Tetragonal CoNiFe14N4 from first principles

This crystal was built from MnFe7N2 (P4/mmm; itself made from Fe4N by substitution) by replacing Mn by Co, then replacing 50% of the Co by Ni in an ordered pattern.

Method
PBE: plane-wave DFT, gave the structure
HSE06: hybrid DFT, at the PBE geometry
PET-OMat-S: machine-learned potential, relaxed for itself

Computing times, on virtual CPUs of a shared Intel Xeon (Granite Rapids) server
Method | k-points | One run
PBE | 6×6×6 | 2.1 min on 8 CPUs
r2SCAN | 6×6×6 | 4.2 min on 4 CPUs
HSE06 | 3×3×3 | 2.8 min on 16 CPUs
PET-OMat-S | n/a | under 1 s on 1 CPU
One run is the wall time to compute the 20-atom cell from scratch, at fixed geometry with those k-points, plus any analysis of its bands, orbitals and charges, which differs between methods.

The spins were started parallel, and another order may lie lower. The k-mesh alone can make changes of about 3% in the density of states, so its trend here is hardly resolved.

Structure
The crystal is tetragonal (I4/mmm). Its primitive cell in fractional coordinates:
a, b, c = 5.336, 5.336, 8.453 Å; α, β, γ = 108.4°, 108.4°, 90°
N 0.1248 0.6248 0.2496
N 0.6248 0.1248 0.2496
N 0.3752 0.8752 0.7504
N 0.8752 0.3752 0.7504
Ni 0 0 0
Co 0.5 0.5 0
Fe 0 0.5 0
Fe 0.5 0 0
Fe 0.8727 0.8727 0.2456
Fe 0.3729 0.3729 0.2456
Fe 0.3729 0.8727 0.2456
Fe 0.8727 0.3729 0.2456
Fe 0.25 0.75 0.5
Fe 0.75 0.25 0.5
Fe 0.1273 0.1273 0.7544
Fe 0.6271 0.6271 0.7544
Fe 0.6271 0.1273 0.7544
Fe 0.1273 0.6271 0.7544
Fe 0.2498 0.2498 0.4995
Fe 0.7502 0.7502 0.5005

Properties
Property | PBE | HSE06 | PET-OMat-S
Formation energy (eV/atom) | −0.033 | n/a | −0.063
Spin moment per atom (μB) | 1.83 | 2.10 | n/a
Volume per atom (Å³) | 10.77 | n/a | 10.85
Bulk modulus (GPa) | n/a | n/a | 140

It has no band gap in PBE, and the states at the Fermi level are mainly Fe d.

Stability
At 0 K, PET-OMat-S finds no imaginary vibration in a supercell of 80 atoms.